Relaxed structures: ZrSSe

Films of ZrSSe with (010) faces were cut to different thicknesses. Each has the bulk's composition, and bare surfaces. Indices refer to the conventional cell of the ordered crystal (Pnma). The in-plane lattice was held at the bulk's, and all atoms relaxed.

ZrSSe (Pnma), relaxed in HSE06 (VASP):
{"group": "Pnma", "cell": {"a": 9.768, "b": 3.916, "c": 6.772}, "sites": [["S", "4c", 0.1115, 0.75, 0.8815], ["Se", "4c", 0.1119, 0.75, 0.38], ["Zr", "4c", 0.1784, 0.25, 0.1248]]}

The (010) surface of ZrSSe (Pnma), 3.8 Å film, relaxed in HSE06 (VASP):
12
Lattice="6.7714 0 0 0 9.7688 0 0 0 14.9236" pbc="T T F"
Se 2.636 1.736 5.974
Se 0.75 6.621 5.974
S 5.896 0.672 6.147
S 4.261 5.556 6.147
Zr 4.143 3.369 7.261
Zr 6.014 8.254 7.261
Zr 0.757 1.515 7.662
Zr 2.628 6.4 7.662
S 2.51 4.213 8.777
S 0.876 9.097 8.777
Se 6.022 3.148 8.95
Se 4.135 8.033 8.95

The (010) surface of ZrSSe (Pnma), 3.8 Å film, relaxed in PBEsol (Quantum ESPRESSO):
12
Lattice="6.7164 0 0 0 9.7031 0 0 0 14.9236" pbc="T T F"
Se 2.604 1.692 5.946
Se 0.754 6.544 5.946
S 5.774 0.763 6.257
S 4.301 5.615 6.257
Zr 4.163 3.329 7.213
Zr 5.912 8.18 7.213
Zr 0.805 1.523 7.71
Zr 2.553 6.375 7.71
S 2.416 4.088 8.667
S 0.943 8.94 8.667
Se 5.962 3.159 8.978
Se 4.113 8.011 8.978

The (010) surface of ZrSSe (Pnma), 3.8 Å film, relaxed in r2SCAN (VASP):
12
Lattice="6.8002 0 0 0 9.8238 0 0 0 14.9236" pbc="T T F"
Se 2.652 1.742 5.981
Se 0.748 6.654 5.981
S 5.925 0.669 6.139
S 4.275 5.581 6.139
Zr 4.16 3.391 7.26
Zr 6.04 8.303 7.26
Zr 0.76 1.521 7.663
Zr 2.64 6.433 7.663
S 2.525 4.243 8.785
S 0.875 9.155 8.785
Se 6.052 3.17 8.943
Se 4.148 8.082 8.943

The (010) surface of ZrSSe (Pnma), 5.8 Å film, relaxed in HSE06 (VASP):
18
Lattice="6.7714 0 0 0 9.7688 0 0 0 16.8472" pbc="T T F"
Se 2.387 1.55 6.163
Se 0.999 6.434 6.163
S 5.819 0.84 6.426
S 4.338 5.724 6.426
Zr 4.328 3.176 6.659
Zr 5.829 8.061 6.659
Zr 0.955 1.483 8.424
Se 6.205 3.644 8.424
S 2.627 3.664 8.424
Zr 2.431 6.367 8.424
S 0.759 8.548 8.424
Se 3.952 8.528 8.424
Zr 4.328 3.176 10.188
Zr 5.829 8.061 10.188
S 5.819 0.84 10.421
S 4.338 5.724 10.421
Se 2.387 1.55 10.685
Se 0.999 6.434 10.685

The (010) surface of ZrSSe (Pnma), 5.8 Å film, relaxed in PBEsol (Quantum ESPRESSO):
18
Lattice="6.7164 0 0 0 9.7031 0 0 0 16.8472" pbc="T T F"
Se 2.371 1.513 6.185
Se 0.987 6.365 6.185
S 5.742 0.855 6.47
S 4.333 5.706 6.47
Zr 4.322 3.145 6.688
Zr 5.752 7.997 6.688
Zr 0.937 1.467 8.424
S 2.602 3.624 8.424
Se 6.198 3.671 8.424
Zr 2.421 6.318 8.424
S 0.757 8.475 8.424
Se 3.876 8.522 8.424
Zr 4.322 3.145 10.159
Zr 5.752 7.997 10.159
S 5.742 0.855 10.377
S 4.333 5.706 10.377
Se 2.371 1.513 10.662
Se 0.987 6.365 10.662

The (010) surface of ZrSSe (Pnma), 5.8 Å film, relaxed in r2SCAN (VASP):
18
Lattice="6.8002 0 0 0 9.8238 0 0 0 16.8472" pbc="T T F"
Se 2.391 1.562 6.158
Se 1.009 6.474 6.158
S 5.828 0.833 6.397
S 4.372 5.745 6.397
Zr 4.346 3.205 6.653
Zr 5.854 8.117 6.653
Zr 0.97 1.487 8.424
Se 6.234 3.648 8.424
S 2.639 3.698 8.424
Zr 2.43 6.399 8.424
S 0.761 8.61 8.424
Se 3.967 8.56 8.424
Zr 4.346 3.205 10.194
Zr 5.854 8.117 10.194
S 5.828 0.833 10.451
S 4.372 5.745 10.451
Se 2.391 1.562 10.689
Se 1.009 6.474 10.689

The (010) surface of ZrSSe (Pnma), 7.7 Å film, relaxed in HSE06 (VASP):
24
Lattice="6.7714 0 0 0 9.7688 0 0 0 18.7708" pbc="T T F"
Se 2.481 1.701 5.951
Se 0.905 6.586 5.951
S 5.916 0.955 6.347
S 4.241 5.839 6.347
Zr 4.137 3.452 6.881
Zr 6.02 8.336 6.881
Zr 0.969 1.653 8.033
Zr 2.417 6.538 8.033
Se 6.064 3.678 8.561
S 2.505 3.889 8.585
Se 4.093 8.563 8.561
S 0.881 8.773 8.585
S 5.89 0.996 10.186
Se 2.678 1.206 10.209
S 4.267 5.88 10.186
Se 0.707 6.091 10.209
Zr 4.355 3.231 10.738
Zr 5.802 8.115 10.738
Zr 0.752 1.433 11.89
Zr 2.634 6.317 11.89
S 2.53 3.93 12.424
S 0.855 8.814 12.424
Se 5.866 3.183 12.82
Se 4.291 8.067 12.82

The (010) surface of ZrSSe (Pnma), 7.7 Å film, relaxed in PBEsol (Quantum ESPRESSO):
24
Lattice="6.7164 0 0 0 9.7031 0 0 0 18.7708" pbc="T T F"
Se 2.419 1.698 5.965
Se 0.939 6.55 5.965
S 5.761 0.984 6.45
S 4.314 5.835 6.45
Zr 4.152 3.387 6.894
Zr 5.922 8.238 6.894
Zr 0.95 1.65 8.077
Zr 2.408 6.501 8.077
Se 6.05 3.699 8.597
S 2.511 3.842 8.604
Se 4.024 8.55 8.597
S 0.847 8.694 8.604
S 5.869 1.009 10.167
Se 2.692 1.153 10.174
S 4.206 5.861 10.167
Se 0.666 6.004 10.174
Zr 4.308 3.202 10.694
Zr 5.767 8.054 10.694
Zr 0.794 1.465 11.877
Zr 2.564 6.317 11.877
S 2.403 3.868 12.321
S 0.955 8.719 12.321
Se 5.777 3.153 12.806
Se 4.297 8.005 12.806

The (010) surface of ZrSSe (Pnma), 7.7 Å film, relaxed in r2SCAN (VASP):
24
Lattice="6.8002 0 0 0 9.8238 0 0 0 18.7708" pbc="T T F"
Se 2.501 1.705 5.933
Se 0.899 6.617 5.933
S 5.94 0.96 6.321
S 4.261 5.872 6.321
Zr 4.159 3.476 6.862
Zr 6.041 8.388 6.862
Zr 0.974 1.66 8.01
Zr 2.426 6.572 8.01
Se 6.086 3.684 8.556
S 2.509 3.921 8.556
Se 4.115 8.596 8.556
S 0.891 8.833 8.556
S 5.909 0.991 10.215
Se 2.685 1.228 10.215
S 4.291 5.903 10.215
Se 0.715 6.14 10.215
Zr 4.374 3.252 10.761
Zr 5.826 8.164 10.761
Zr 0.759 1.436 11.909
Zr 2.641 6.348 11.909
S 2.539 3.952 12.45
S 0.861 8.863 12.45
Se 5.901 3.207 12.838
Se 4.299 8.119 12.838
